Crystal record: SrCa3Ru2Ga2 (Cm)

SrCa3Ru2Ga2 was derived from Sr2RuGa (R3m) by replacing 75% of the Sr by Ca in an ordered pattern.

How was it computed?
r2SCAN: meta-GGA DFT (our DFT code), gave the structure
HSE06: hybrid DFT (our DFT code), relaxed for itself
PBEsol: plane-wave DFT (our DFT code), relaxed for itself

Computing times, on virtual CPUs of a shared AMD EPYC server
Method | k-points | One run
r2SCAN (our DFT code) | 5×5×5 | 3.1 min on 2 CPUs
r2SCAN (GPAW) | 5×5×5 | not given
PBEsol (our DFT code) | 5×5×5 | 1.8 min on 2 CPUs
r2SCAN+D3(BJ)-ATM (our DFT code) | 5×5×5 | 2.3 min on 2 CPUs
HSE06 (our DFT code) | 5×5×5 | 1.9 min on 16 CPUs
HSE03 (our DFT code) | 5×5×5 | 93 s on 16 CPUs
One run is the wall time to compute the 16-atom cell from scratch, at fixed geometry with those k-points, plus any analysis of its bands, orbitals and charges, which differs between methods.

HSE06 tends to make a metal's bands too wide and its moments too large, so a GGA is often nearer to measurement. The density of states is a broadened average over interpolated bands, and can be 20% or more from the value at the Fermi level itself.

Where are the atoms?
The crystal is monoclinic (Cm). Its primitive cell in extended XYZ format, in Å:
16
Lattice="-4.2337 7.3263 -0.0361 -4.2337 -7.3263 0.0361 4.2337 -2.4812 7.6865" pbc="T T T"
Ga 0 -0.03 5.672
Ga -2.114 -3.693 5.753
Ga -2.12 3.633 5.717
Ga -4.234 -0.027 5.715
Ca -4.234 -2.453 7.661
Ca -2.095 1.178 7.613
Ca 2.095 1.178 7.613
Ca 0 -2.496 3.794
Ca -2.12 -6.125 3.842
Ca -2.114 1.201 3.806
Sr -4.234 0.062 0.136
Sr -4.234 -2.509 3.633
Ru 2.118 -1.248 5.709
Ru 0 -4.915 5.763
Ru 0 2.412 5.724
Ru -2.118 -1.248 5.709

What is known of its stability?
At 0 K, the machine-learned potential PET-OMAD-S finds no imaginary vibration at the zone centre.

What does the calculation predict?
Property | Method and value
Formation energy (eV/atom) | r2SCAN gives −0.244, HSE06 gives −0.213, PBEsol gives −0.180
Volume per atom (Å³) | r2SCAN gives 29.75, HSE06 gives 29.91, PBEsol gives 28.55
Density of states within 0.4 eV of E_F (states/eV per atom) | r2SCAN gives 0.64, HSE06 gives 0.55, PBEsol gives 0.68

It has no band gap in r2SCAN. It has none in HSE06 or HSE03 either.